Relaxed structures: Ca2CuO2Cl2

Biaxial strain was applied to Ca2CuO2Cl2 in the (001) plane. Positive strain is tensile. The atoms and the rest of the lattice relaxed, so that the only stress is the imposed one.

Ca2CuO2Cl2 (I4/mmm), -1% biaxial strain in the (001) plane, relaxed in LDA (Quantum ESPRESSO) (doubtful):
{"group": "I4/mmm", "cell": {"a": 3.745, "c": 14.66}, "sites": [["Ca", "4e", 0, 0, 0.3947], ["Cl", "4e", 0, 0, 0.1844], ["Cu", "2a", 0, 0, 0], ["O", "4c", 0, 0.5, 0]]}

Ca2CuO2Cl2 (I4/mmm), +1% biaxial strain in the (001) plane, relaxed in LDA (Quantum ESPRESSO) (doubtful):
{"group": "I4/mmm", "cell": {"a": 3.821, "c": 14.362}, "sites": [["Ca", "4e", 0, 0, 0.3937], ["Cl", "4e", 0, 0, 0.1853], ["Cu", "2a", 0, 0, 0], ["O", "4c", 0, 0.5, 0]]}

Ca2CuO2Cl2 (I4/mmm), +2% biaxial strain in the (001) plane, relaxed in LDA (Quantum ESPRESSO) (doubtful):
{"group": "I4/mmm", "cell": {"a": 3.858, "c": 14.219}, "sites": [["Ca", "4e", 0, 0, 0.3932], ["Cl", "4e", 0, 0, 0.1857], ["Cu", "2a", 0, 0, 0], ["O", "4c", 0, 0.5, 0]]}

Ca2CuO2Cl2 (I4/mmm), +2% biaxial strain in the (001) plane, other dimensions held, relaxed in LDA (Quantum ESPRESSO) (doubtful):
{"group": "I4/mmm", "cell": {"a": 3.858, "c": 14.494}, "sites": [["Ca", "4e", 0, 0, 0.3945], ["Cl", "4e", 0, 0, 0.1843], ["Cu", "2a", 0, 0, 0], ["O", "4c", 0, 0.5, 0]]}
